Relaxed structures: Ta4C3

Superlattices of Ta4C3 and Nb4C3 were built with (0001) interfaces. Each has n planes of Ta and then n of Nb, and n was varied. Each stands free: its atoms and lattice relaxed, so the two kinds of layer share one in-plane lattice. The two pure crystals are given unstrained, in the same structure.

Ta2Nb2C3 (R-3m), 2 + 2 superlattice, relaxed in PBEsol:
{"group": "R-3m", "cell": {"a": 3.124, "c": 30.252}, "sites": [["C", "3a", 0, 0, 0], ["C", "6c", 0, 0, 0.4191], ["Nb", "6c", 0, 0, 0.1253], ["Ta", "6c", 0, 0, 0.2897]]}

Ta2Nb2C3 (R-3m), 2 + 2 superlattice, relaxed in HSE06:
{"group": "R-3m", "cell": {"a": 3.13, "c": 30.325}, "sites": [["C", "3a", 0, 0, 0], ["C", "6c", 0, 0, 0.4191], ["Nb", "6c", 0, 0, 0.1252], ["Ta", "6c", 0, 0, 0.2896]]}

Ta2Nb2C3 (R3m), 4 + 4 superlattice, relaxed in r2SCAN:
{"group": "R3m", "cell": {"a": 3.144, "c": 60.761}, "sites": [["C", "3a", 0, 0, 0.0002], ["C", "3a", 0, 0, 0.2099], ["C", "3a", 0, 0, 0.2908], ["C", "3a", 0, 0, 0.4998], ["C", "3a", 0, 0, 0.7098], ["C", "3a", 0, 0, 0.7896], ["Nb", "3a", 0, 0, 0.1445], ["Nb", "3a", 0, 0, 0.5627], ["Nb", "3a", 0, 0, 0.855], ["Nb", "3a", 0, 0, 0.9375], ["Ta", "3a", 0, 0, 0.0629], ["Ta", "3a", 0, 0, 0.3554], ["Ta", "3a", 0, 0, 0.4368], ["Ta", "3a", 0, 0, 0.645]]}

Ta2Nb2C3 (R3m), 4 + 4 superlattice, relaxed in PBEsol:
{"group": "R3m", "cell": {"a": 3.125, "c": 60.401}, "sites": [["C", "3a", 0, 0, 0.0002], ["C", "3a", 0, 0, 0.2099], ["C", "3a", 0, 0, 0.2905], ["C", "3a", 0, 0, 0.4998], ["C", "3a", 0, 0, 0.7098], ["C", "3a", 0, 0, 0.7897], ["Nb", "3a", 0, 0, 0.1446], ["Nb", "3a", 0, 0, 0.5627], ["Nb", "3a", 0, 0, 0.8551], ["Nb", "3a", 0, 0, 0.9374], ["Ta", "3a", 0, 0, 0.063], ["Ta", "3a", 0, 0, 0.3553], ["Ta", "3a", 0, 0, 0.4369], ["Ta", "3a", 0, 0, 0.645]]}

Ta2Nb2C3 (R3m), 4 + 4 superlattice, relaxed in HSE06:
{"group": "R3m", "cell": {"a": 3.128, "c": 60.605}, "sites": [["C", "3a", 0, 0, 0.0001], ["C", "3a", 0, 0, 0.2098], ["C", "3a", 0, 0, 0.2905], ["C", "3a", 0, 0, 0.4999], ["C", "3a", 0, 0, 0.7097], ["C", "3a", 0, 0, 0.7899], ["Nb", "3a", 0, 0, 0.1447], ["Nb", "3a", 0, 0, 0.5626], ["Nb", "3a", 0, 0, 0.8551], ["Nb", "3a", 0, 0, 0.9375], ["Ta", "3a", 0, 0, 0.0629], ["Ta", "3a", 0, 0, 0.3553], ["Ta", "3a", 0, 0, 0.4371], ["Ta", "3a", 0, 0, 0.6449]]}

Nb4C3 (R-3m), relaxed in PBEsol:
{"group": "R-3m", "cell": {"a": 3.129, "c": 30.28}, "sites": [["C", "3a", 0, 0, 0], ["C", "6c", 0, 0, 0.4198], ["Nb", "6c", 0, 0, 0.1253], ["Nb", "6c", 0, 0, 0.2897]]}

Nb4C3 (R-3m), relaxed in HSE06:
{"group": "R-3m", "cell": {"a": 3.132, "c": 30.337}, "sites": [["C", "3a", 0, 0, 0], ["C", "6c", 0, 0, 0.4197], ["Nb", "6c", 0, 0, 0.1252], ["Nb", "6c", 0, 0, 0.2897]]}
